Relaxed structures: SiGe

A uniaxial stress strained SiGe along [11-20]. Positive strain is tensile. The atoms and the rest of the lattice relaxed, so that the only stress is the imposed one.

SiGe (P63/mmc), -2.4% uniaxial strain along [11-20], relaxed in PBEsol (GPAW):
{"group": "Cmcm", "cell": {"a": 3.831, "b": 6.842, "c": 12.877}, "sites": [["Ge", "8f", 0, 0.3299, 0.1541], ["Si", "8f", 0, 0.0003, 0.5909]]}

SiGe (P63/mmc), -1.2% uniaxial strain along [11-20], relaxed in PBEsol (GPAW):
{"group": "Cmcm", "cell": {"a": 3.878, "b": 6.821, "c": 12.855}, "sites": [["Ge", "8f", 0, 0.3316, 0.1538], ["Si", "8f", 0, 0.0002, 0.5911]]}

SiGe (P63/mmc), +1.2% uniaxial strain along [11-20], relaxed in PBEsol (GPAW):
{"group": "Cmcm", "cell": {"a": 3.972, "b": 6.777, "c": 12.812}, "sites": [["Ge", "8f", 0, 0.3351, 0.6533], ["Si", "8f", 0, 0.0002, 0.5915]]}

SiGe (P63/mmc), +2.4% uniaxial strain along [11-20], relaxed in PBEsol (GPAW):
{"group": "Cmcm", "cell": {"a": 4.019, "b": 6.755, "c": 12.79}, "sites": [["Ge", "8f", 0, 0.3369, 0.6531], ["Si", "8f", 0, 0.0005, 0.5916]]}

SiGe (P63/mmc), +2.4% uniaxial strain along [11-20], other dimensions held, relaxed in PBEsol (GPAW):
{"group": "Cmcm", "cell": {"a": 4.019, "b": 6.798, "c": 12.836}, "sites": [["Ge", "8f", 0, 0.3361, 0.6531], ["Si", "8f", 0, 0.0004, 0.5916]]}
